Monoclinic Ag2SnPbBr6 from first principles

This crystal was built from AgSnCl3 (P1) by replacing Cl by Br, then replacing 50% of the Sn by Pb in an ordered pattern.

PBEsol: plane-wave DFT (our DFT code), gave the structure
HSE06: hybrid DFT (our DFT code), at the PBEsol geometry
RS-DDH+SOC: dielectric-dependent hybrid DFT (our DFT code), at the PBEsol geometry

Computing times, on virtual CPUs of a shared AMD EPYC server
Method | k-points | One run
PBEsol (our DFT code) | 4×4×4 | 84 s on 1 CPU
r2SCAN (our DFT code) | 4×4×4 | 62 s on 1 CPU
HSE06 (our DFT code) | 2×2×2 | 51 s on 1 CPU
RS-DDH+SOC (our DFT code) | 2×2×2 | 3.3 min on 2 CPUs
One run is the wall time to compute the 10-atom cell from scratch, at fixed geometry with those k-points, plus any analysis of its bands, orbitals and charges, which differs between methods. One run of RS-DDH+SOC (our DFT code) leaves out the run for its permittivity.

The formation energy's elemental references include the Br2 molecule. RS-DDH is a range-separated dielectric-dependent hybrid on PBE, with a quarter of exact exchange within the Thomas-Fermi range and a share 1/ε∞ beyond it. By the cell's electronic permittivity in r2SCAN, 1/ε∞ is 23.5%.

data_Ag2SnPbBr6
_symmetry_space_group_name_H-M 'Cm'
_symmetry_Int_Tables_number 8
_cell_length_a 11.795
_cell_length_b 8.746
_cell_length_c 7.71
_cell_angle_alpha 90
_cell_angle_beta 118.56
_cell_angle_gamma 90
loop_
_atom_site_label
_atom_site_fract_x
_atom_site_fract_y
_atom_site_fract_z
Br1 0.4976 0.2556 0.9459
Br2 0.1841 0 0.7608
Br3 0.6858 0 0.7591
Br4 0.3999 0.252 0.3733
Ag1 0.2604 0.2518 0.9914
Pb1 0.4131 0 0.6443
Sn1 0.9176 0 0.6504

At 0 K, PBEsol finds a vibration that is very soft or unstable, though local-orbital PBEsol in the program SIESTA finds no imaginary vibration at the zone centre.

Property | Method and value
Band gap (eV) | PBEsol gives 2.15, HSE06 gives 3.31, RS-DDH+SOC gives 3.31
Formation energy (eV/atom) | PBEsol gives −0.708
Volume per atom (Å³) | PBEsol gives 34.93
Bulk modulus (GPa) | PBEsol gives 16
Harmonic-mean hole mass (m_e) | PBEsol gives 0.82

In PBEsol the gap is indirect; the valence edge is mainly Br p and Ag d; the conduction edge is mainly Pb p and Sn p. The machine-learned potential PET-OMAD-S+D3(BJ) has no result, as it relaxes the crystal to another structure.